Relaxed structures: NaSbSTe

Hydrostatic pressure was applied to NaSbSTe. The atoms and the lattice relaxed at each pressure.

NaSbSTe (Pmm2), at 2 GPa, relaxed in PBE:
{"group": "Pmm2", "cell": {"a": 4.239, "b": 5.677, "c": 12.815}, "sites": [["Na", "1a", 0, 0, 0.0473], ["Na", "1a", 0, 0, 0.3441], ["Na", "1a", 0, 0, 0.6439], ["S", "1b", 0, 0.5, 0.6658], ["S", "1c", 0.5, 0, 0.1827], ["S", "1c", 0.5, 0, 0.5043], ["Sb", "1d", 0.5, 0.5, 0.1513], ["Sb", "1d", 0.5, 0.5, 0.4966], ["Sb", "1d", 0.5, 0.5, 0.7892], ["Te", "1b", 0, 0.5, 0.3405], ["Te", "1b", 0, 0.5, 0.9929], ["Te", "1c", 0.5, 0, 0.8414]]}

NaSbSTe (Pmm2), at 4 GPa, relaxed in PBE:
{"group": "Pmm2", "cell": {"a": 4.189, "b": 5.62, "c": 12.536}, "sites": [["Na", "1a", 0, 0, 0.0474], ["Na", "1a", 0, 0, 0.3471], ["Na", "1a", 0, 0, 0.647], ["S", "1b", 0, 0.5, 0.6611], ["S", "1c", 0.5, 0, 0.1841], ["S", "1c", 0.5, 0, 0.5056], ["Sb", "1d", 0.5, 0.5, 0.1517], ["Sb", "1d", 0.5, 0.5, 0.4981], ["Sb", "1d", 0.5, 0.5, 0.7909], ["Te", "1b", 0, 0.5, 0.3362], ["Te", "1b", 0, 0.5, 0.9874], ["Te", "1c", 0.5, 0, 0.8434]]}

NaSbSTe (Pmm2), at 6 GPa, relaxed in PBE:
{"group": "Pmm2", "cell": {"a": 4.152, "b": 5.567, "c": 12.341}, "sites": [["Na", "1a", 0, 0, 0.0481], ["Na", "1a", 0, 0, 0.3496], ["Na", "1a", 0, 0, 0.6496], ["S", "1b", 0, 0.5, 0.6576], ["S", "1c", 0.5, 0, 0.1853], ["S", "1c", 0.5, 0, 0.5071], ["Sb", "1d", 0.5, 0.5, 0.1513], ["Sb", "1d", 0.5, 0.5, 0.4985], ["Sb", "1d", 0.5, 0.5, 0.7906], ["Te", "1b", 0, 0.5, 0.3332], ["Te", "1b", 0, 0.5, 0.9838], ["Te", "1c", 0.5, 0, 0.8453]]}
